Relaxed structures: Na2TiWO6

In Na2TiWO6, every Na atom was replaced by Li or K. Each began in the structure of Na2TiWO6, and the atoms and the lattice relaxed within its symmetry.

Li2TiWO6 (P4/mmm), unstable to distortion according to a learned potential, relaxed in PBEsol (Quantum ESPRESSO):
{"group": "P4/mmm", "cell": {"a": 3.83, "c": 7.699}, "sites": [["Li", "2h", 0.5, 0.5, 0.3369], ["O", "2e", 0, 0.5, 0.5], ["O", "2f", 0, 0.5, 0], ["O", "2g", 0, 0, 0.2446], ["Ti", "1b", 0, 0, 0.5], ["W", "1a", 0, 0, 0]]}

K2TiWO6 (P4/mmm), unstable to distortion according to a learned potential, relaxed in r2SCAN (VASP):
{"group": "P4/mmm", "cell": {"a": 3.909, "c": 7.949}, "sites": [["K", "2h", 0.5, 0.5, 0.2647], ["O", "2e", 0, 0.5, 0.5], ["O", "2f", 0, 0.5, 0], ["O", "2g", 0, 0, 0.2364], ["Ti", "1b", 0, 0, 0.5], ["W", "1a", 0, 0, 0]]}
